Relaxed structures: Cu2Au6In

In Cu2Au6In, every Au atom was replaced by Li, Mn or Ag. Each began in the structure of Cu2Au6In, and the atoms and the lattice relaxed within its symmetry.

Cu2Au6In (Immm), relaxed in PBEsol (our DFT code):
{"group": "Immm", "cell": {"a": 3.732, "b": 8.731, "c": 8.987}, "sites": [["Au", "4i", 0, 0, 0.344], ["Au", "8l", 0, 0.3253, 0.3392], ["Cu", "4g", 0, 0.342, 0], ["In", "2a", 0, 0, 0]]}

Cu2Au6In (Immm), relaxed in SOGGA11 (VASP) (doubtful: it relaxed to a cell whose proportions differ from the given one's by over 8%):
{"group": "Immm", "cell": {"a": 3.894, "b": 8.822, "c": 8.841}, "sites": [["Au", "4g", 0, 0.3419, 0], ["Au", "8l", 0, 0.3367, 0.3248], ["Cu", "4i", 0, 0, 0.3418], ["In", "2a", 0, 0, 0]]}

Cu2Au6In (Immm), relaxed in HSE06 (our DFT code):
{"group": "Immm", "cell": {"a": 3.832, "b": 8.838, "c": 8.954}, "sites": [["Au", "4i", 0, 0, 0.3431], ["Au", "8l", 0, 0.326, 0.338], ["Cu", "4g", 0, 0.3409, 0], ["In", "2a", 0, 0, 0]]}

Li6Cu2In (Immm), relaxed in PBEsol (our DFT code):
{"group": "Immm", "cell": {"a": 4.234, "b": 7.836, "c": 8.191}, "sites": [["Cu", "4g", 0, 0.3456, 0], ["In", "2a", 0, 0, 0], ["Li", "4i", 0, 0, 0.3483], ["Li", "8l", 0, 0.3282, 0.3319]]}

Li6Cu2In (Immm), relaxed in SOGGA11 (VASP):
{"group": "Immm", "cell": {"a": 4.113, "b": 7.936, "c": 8.038}, "sites": [["Cu", "4g", 0, 0.3437, 0], ["In", "2a", 0, 0, 0], ["Li", "4i", 0, 0, 0.3488], ["Li", "8l", 0, 0.3274, 0.3324]]}

Li6Cu2In (Immm), relaxed in HSE06 (our DFT code):
{"group": "Immm", "cell": {"a": 4.287, "b": 8.01, "c": 8.338}, "sites": [["Cu", "4g", 0, 0.3443, 0], ["In", "2a", 0, 0, 0], ["Li", "4i", 0, 0, 0.3468], ["Li", "8l", 0, 0.3294, 0.3327]]}

Mn6Cu2In (Immm), not the ground state, relaxed in PBEsol (our DFT code) (doubtful):
{"group": "Immm", "cell": {"a": 3.458, "b": 7.696, "c": 7.886}, "sites": [["Cu", "4g", 0, 0.3342, 0], ["In", "2a", 0, 0, 0], ["Mn", "4i", 0, 0, 0.3478], ["Mn", "8l", 0, 0.3168, 0.3061]]}

Mn6Cu2In (Immm), not the ground state, relaxed in SOGGA11 (VASP) (doubtful):
{"group": "Immm", "cell": {"a": 3.556, "b": 7.975, "c": 8.246}, "sites": [["Cu", "4g", 0, 0.3335, 0], ["In", "2a", 0, 0, 0], ["Mn", "4i", 0, 0, 0.3456], ["Mn", "8l", 0, 0.3176, 0.3043]]}

Mn6Cu2In (Immm), not the ground state, relaxed in HSE06 (our DFT code) (doubtful):
{"group": "Immm", "cell": {"a": 3.49, "b": 7.586, "c": 8.077}, "sites": [["Cu", "4g", 0, 0.3386, 0], ["In", "2a", 0, 0, 0], ["Mn", "4i", 0, 0, 0.3397], ["Mn", "8l", 0, 0.3113, 0.2989]]}

Cu2Ag6In (Immm), relaxed in PBEsol (our DFT code):
{"group": "Immm", "cell": {"a": 3.973, "b": 8.509, "c": 8.532}, "sites": [["Ag", "4i", 0, 0, 0.3415], ["Ag", "8l", 0, 0.328, 0.3327], ["Cu", "4g", 0, 0.3423, 0], ["In", "2a", 0, 0, 0]]}

Cu2Ag6In (Immm), relaxed in SOGGA11 (VASP):
{"group": "Immm", "cell": {"a": 4.112, "b": 8.776, "c": 8.813}, "sites": [["Ag", "4i", 0, 0, 0.3421], ["Ag", "8l", 0, 0.3275, 0.3329], ["Cu", "4g", 0, 0.3432, 0], ["In", "2a", 0, 0, 0]]}

Cu2Ag6In (Immm), relaxed in HSE06 (our DFT code):
{"group": "Immm", "cell": {"a": 4.071, "b": 8.657, "c": 8.671}, "sites": [["Ag", "4i", 0, 0, 0.3413], ["Ag", "8l", 0, 0.3283, 0.3326], ["Cu", "4g", 0, 0.3414, 0], ["In", "2a", 0, 0, 0]]}

Li6Cu2In (Immm), held on the lattice of Cu2Au6In, relaxed in r2SCAN (our DFT code):
{"group": "Immm", "cell": {"a": 3.672, "b": 8.948, "c": 9.15}, "sites": [["Cu", "4g", 0, 0.3558, 0], ["In", "2a", 0, 0, 0], ["Li", "4i", 0, 0, 0.3447], ["Li", "8l", 0, 0.3201, 0.343]]}

Li6Cu2In (Immm), held on the lattice of Cu2Au6In, relaxed in PBEsol (our DFT code):
{"group": "Immm", "cell": {"a": 3.732, "b": 8.731, "c": 8.987}, "sites": [["Cu", "4g", 0, 0.3505, 0], ["In", "2a", 0, 0, 0], ["Li", "4i", 0, 0, 0.3469], ["Li", "8l", 0, 0.322, 0.3394]]}

Li6Cu2In (Immm), held on the lattice of Cu2Au6In, relaxed in SOGGA11 (VASP) (doubtful: it relaxed to a cell whose proportions differ from the given one's by over 8%):
{"group": "Immm", "cell": {"a": 3.893, "b": 8.825, "c": 8.841}, "sites": [["Cu", "4i", 0, 0, 0.3473], ["In", "2a", 0, 0, 0], ["Li", "4g", 0, 0.349, 0], ["Li", "8l", 0, 0.3397, 0.3247]]}

Li6Cu2In (Immm), held on the lattice of Cu2Au6In, relaxed in HSE06 (our DFT code):
{"group": "Immm", "cell": {"a": 3.832, "b": 8.84, "c": 8.954}, "sites": [["Cu", "4g", 0, 0.3451, 0], ["In", "2a", 0, 0, 0], ["Li", "4i", 0, 0, 0.3463], ["Li", "8l", 0, 0.3249, 0.3377]]}
